Relaxed structures: Co3PtCu4

One point defect at a time was put into Co3PtCu4: Pt-on-Co antisite (next to 6 Co, 4 Cu and 2 Pt); Cu-on-Pt antisite. The perfect cell has 32 atoms. Its lattice was held, and the atoms relaxed.

Co3PtCu4 (P2/m), spin-polarized, relaxed in r2SCAN+rVV10:
{"group": "P2/m", "cell": {"a": 5.253, "b": 2.608, "c": 6.893, "beta": 90.88}, "sites": [["Co", "1d", 0.5, 0, 0], ["Co", "2n", 0.2615, 0.5, 0.7511], ["Cu", "1c", 0, 0, 0.5], ["Cu", "1g", 0.5, 0, 0.5], ["Cu", "2n", 0.2555, 0.5, 0.2613], ["Pt", "1a", 0, 0, 0]]}

A neutral Pt-on-Co antisite (next to 6 Co, 4 Cu and 2 Pt) in Co3PtCu4 (P2/m), 32-atom cell, spin-polarized, relaxed in r2SCAN:
{"group": "C2/m", "cell": {"a": 10.55, "b": 10.475, "c": 8.635, "beta": 126.74}, "sites": [["Co", "2a", 0, 0, 0], ["Co", "4g", 0, 0.2446, 0], ["Co", "8j", 0.0046, 0.3708, 0.2552], ["Co", "8j", 0.0055, 0.1244, 0.2494], ["Cu", "2c", 0, 0, 0.5], ["Cu", "2d", 0, 0.5, 0.5], ["Cu", "4f", 0.25, 0.25, 0.5], ["Cu", "4h", 0, 0.2478, 0.5], ["Cu", "4i", 0.2493, 0.5, 0.4986], ["Cu", "8j", 0.2443, 0.1258, 0.737], ["Cu", "8j", 0.2463, 0.3743, 0.7363], ["Pt", "2b", 0, 0.5, 0], ["Pt", "4e", 0.25, 0.25, 0], ["Pt", "4i", 0.2458, 0, 0.0033]]}

A neutral Pt-on-Co antisite (next to 6 Co, 4 Cu and 2 Pt) in Co3PtCu4 (P2/m), 32-atom cell, spin-polarized, relaxed in PBEsol:
{"group": "C2/m", "cell": {"a": 10.328, "b": 10.281, "c": 8.646, "beta": 126.14}, "sites": [["Co", "2a", 0, 0, 0], ["Co", "4g", 0, 0.2441, 0], ["Co", "8j", 0.0049, 0.3717, 0.2541], ["Co", "8j", 0.0056, 0.1253, 0.2487], ["Cu", "2c", 0, 0, 0.5], ["Cu", "2d", 0, 0.5, 0.5], ["Cu", "4f", 0.25, 0.25, 0.5], ["Cu", "4h", 0, 0.2492, 0.5], ["Cu", "4i", 0.25, 0.5, 0.4988], ["Cu", "8j", 0.2451, 0.1265, 0.7387], ["Cu", "8j", 0.2475, 0.3748, 0.7386], ["Pt", "2b", 0, 0.5, 0], ["Pt", "4e", 0.25, 0.25, 0], ["Pt", "4i", 0.2452, 0, 0.0022]]}

A neutral Pt-on-Co antisite (next to 6 Co, 4 Cu and 2 Pt) in Co3PtCu4 (P2/m), 32-atom cell, spin-polarized, relaxed in r2SCAN+rVV10:
{"group": "C2/m", "cell": {"a": 10.506, "b": 10.432, "c": 8.602, "beta": 126.75}, "sites": [["Co", "2a", 0, 0, 0], ["Co", "4g", 0, 0.2447, 0], ["Co", "8j", 0.0048, 0.3709, 0.2555], ["Co", "8j", 0.0058, 0.1245, 0.2499], ["Cu", "2c", 0, 0, 0.5], ["Cu", "2d", 0, 0.5, 0.5], ["Cu", "4f", 0.25, 0.25, 0.5], ["Cu", "4h", 0, 0.2479, 0.5], ["Cu", "4i", 0.2492, 0.5, 0.4983], ["Cu", "8j", 0.2442, 0.1259, 0.7369], ["Cu", "8j", 0.2463, 0.3743, 0.7362], ["Pt", "2b", 0, 0.5, 0], ["Pt", "4e", 0.25, 0.25, 0], ["Pt", "4i", 0.2458, 0, 0.0033]]}

A neutral Cu-on-Pt antisite in Co3PtCu4 (P2/m), 32-atom cell, spin-polarized, relaxed in r2SCAN:
{"group": "C2/m", "cell": {"a": 10.55, "b": 10.475, "c": 8.635, "beta": 126.74}, "sites": [["Co", "4e", 0.25, 0.25, 0], ["Co", "4i", 0.2486, 0, 0.0024], ["Co", "8j", 0.245, 0.1261, 0.7536], ["Co", "8j", 0.2463, 0.3777, 0.7516], ["Cu", "2a", 0, 0, 0], ["Cu", "2c", 0, 0, 0.5], ["Cu", "2d", 0, 0.5, 0.5], ["Cu", "4f", 0.25, 0.25, 0.5], ["Cu", "4h", 0, 0.2497, 0.5], ["Cu", "4i", 0.2495, 0.5, 0.4975], ["Cu", "8j", 0.0024, 0.3741, 0.2601], ["Cu", "8j", 0.0033, 0.1219, 0.2583], ["Pt", "2b", 0, 0.5, 0], ["Pt", "4g", 0, 0.2442, 0]]}

A neutral Cu-on-Pt antisite in Co3PtCu4 (P2/m), 32-atom cell, spin-polarized, relaxed in PBEsol:
{"group": "C2/m", "cell": {"a": 10.328, "b": 10.281, "c": 8.646, "beta": 126.14}, "sites": [["Co", "4e", 0.25, 0.25, 0], ["Co", "4i", 0.2492, 0, 0.0014], ["Co", "8j", 0.2444, 0.1257, 0.754], ["Co", "8j", 0.2465, 0.3782, 0.7538], ["Cu", "2a", 0, 0, 0], ["Cu", "2c", 0, 0, 0.5], ["Cu", "2d", 0, 0.5, 0.5], ["Cu", "4f", 0.25, 0.25, 0.5], ["Cu", "4h", 0, 0.2501, 0.5], ["Cu", "4i", 0.2494, 0.5, 0.4984], ["Cu", "8j", 0.0014, 0.374, 0.2577], ["Cu", "8j", 0.0023, 0.1223, 0.2561], ["Pt", "2b", 0, 0.5, 0], ["Pt", "4g", 0, 0.2443, 0]]}

A neutral Cu-on-Pt antisite in Co3PtCu4 (P2/m), 32-atom cell, spin-polarized, relaxed in r2SCAN+rVV10:
{"group": "C2/m", "cell": {"a": 10.506, "b": 10.432, "c": 8.602, "beta": 126.75}, "sites": [["Co", "4e", 0.25, 0.25, 0], ["Co", "4i", 0.2485, 0, 0.0022], ["Co", "8j", 0.2448, 0.1261, 0.7531], ["Co", "8j", 0.2462, 0.3778, 0.7513], ["Cu", "2a", 0, 0, 0], ["Cu", "2c", 0, 0, 0.5], ["Cu", "2d", 0, 0.5, 0.5], ["Cu", "4f", 0.25, 0.25, 0.5], ["Cu", "4h", 0, 0.2497, 0.5], ["Cu", "4i", 0.2494, 0.5, 0.4974], ["Cu", "8j", 0.0024, 0.374, 0.2602], ["Cu", "8j", 0.0034, 0.1219, 0.2585], ["Pt", "2b", 0, 0.5, 0], ["Pt", "4g", 0, 0.2442, 0]]}
